Crystal record: Sn2CSi5 (Pm)

Sn2CSi5 was modelled from Sn3Si5 (Pm; itself made from Si by substitution) by replacing 33.3% of the Sn by Ge in an ordered pattern, then replacing Ge by C.

Structure relaxed by PBE in the program GPAW. Relaxed separately: the machine-learned potential PET-OMat-S.

Computing times, on virtual CPUs of a shared server
Method | k-points | One run
PBE (GPAW) | 7×9×5 | 4.9 min on 2 CPUs
r2SCAN (VASP) | 7×9×5 | not given
PET-OMat-S | n/a | under 1 s on 1 CPU
One run is the wall time to compute the 8-atom cell from scratch, at fixed geometry with those k-points, plus any analysis of its bands, orbitals and charges, which differs between methods.

The formation energy's elemental references include diamond-cubic C.

data_Sn2CSi5
_symmetry_space_group_name_H-M 'Pm'
_symmetry_Int_Tables_number 6
_cell_length_a 5.561
_cell_length_b 3.821
_cell_length_c 7.803
_cell_angle_alpha 90
_cell_angle_beta 90.09
_cell_angle_gamma 90
loop_
_atom_site_label
_atom_site_fract_x
_atom_site_fract_y
_atom_site_fract_z
Si1 0.3161 0 0.7124
Si2 0.5148 0 0.9859
Si3 0.6766 0.5 0.5006
Si4 0.9518 0.5 0.274
Si5 0.7615 0.5 0.0092
C1 0.5087 0 0.5083
Sn1 0.2595 0 0.2765
Sn2 0.011 0.5 0.7332

Formation energy (eV/atom): PBE gives 0.328, PET-OMat-S gives 0.317
Volume per atom (Å³): PBE gives 20.72, PET-OMat-S gives 20.65
Bulk modulus (GPa): PET-OMat-S gives 79

It has no band gap in PBE.

At 0 K, PET-OMat-S finds no imaginary vibration in a supercell of 32 atoms. In PBE it is unstable against its elements.